HfSc2Ru2Ga (I4/mmm)

HfSc2Ru2Ga was derived from Sc3Ru2Ga (P4/mmm) by replacing 33.3% of the Sc by Hf in an ordered pattern.

Method
We optimised the atoms and lattice with plane-wave r2SCAN in our DFT code, keeping the symmetry. We then ran rev-vdW-DF2 (VASP) on the result. For comparison we relaxed it with PBEsol (our DFT code) and the machine-learned potential PET-OMAD-S.

Computing times, on virtual CPUs of a shared AMD EPYC server
Method | k-points | One run
r2SCAN (our DFT code) | 7×7×7 | 93 s on 1 CPU
PBEsol (our DFT code) | 7×7×7 | 55 s on 1 CPU
rev-vdW-DF2 (VASP) | 7×7×7 | not given
r2SCAN+SOC (our DFT code) | 7×7×7 | 1.9 min on 2 CPUs
PET-OMAD-S | n/a | under 1 s on 1 CPU
One run is the wall time to compute the 12-atom cell from scratch, at fixed geometry with those k-points, plus any analysis of its bands, orbitals and charges, which differs between methods.

The density of states is a broadened average over interpolated bands, and can be 20% or more from the value at the Fermi level itself.

Structure
{"space_group": "I4/mmm (No. 139)", "abc_angstrom": [4.631, 4.631, 19.226], "angles": [90, 90, 90], "sites": [["Sc", "2a", 0, 0, 0], ["Sc", "2b", 0, 0, 0.5], ["Hf", "4e", 0, 0, 0.1598], ["Sc", "4e", 0, 0, 0.3383], ["Ga", "4d", 0, 0.5, 0.25], ["Ru", "8g", 0, 0.5, 0.0858]]}

Stability
At 0 K, PBEsol finds no imaginary vibration at the zone centre. Its r2SCAN energy of mixing from Sc3Ru2Ga and Hf3Ru2Ga in the P4/mmm structure is −30 meV/atom.

Properties
Formation energy (eV/atom): r2SCAN gives −0.717, PBEsol gives −0.644, PET-OMAD-S gives −0.647
Volume per atom (Å³): r2SCAN gives 17.18, PBEsol gives 16.77, PET-OMAD-S gives 16.81
Bulk modulus (GPa): r2SCAN gives 138, PBEsol gives 141, PET-OMAD-S gives 131
Density of states within 0.4 eV of E_F (states/eV per atom): r2SCAN gives 0.35, PBEsol gives 0.39, rev-vdW-DF2 gives 0.40
Shear modulus (GPa): r2SCAN gives 72, PBEsol gives 71, PET-OMAD-S gives 68
Debye temperature from elasticity (K): r2SCAN gives 370, PBEsol gives 366, PET-OMAD-S gives 358

It has no band gap in r2SCAN, and the states at the Fermi level are mainly Sc d, Hf d and Ru d.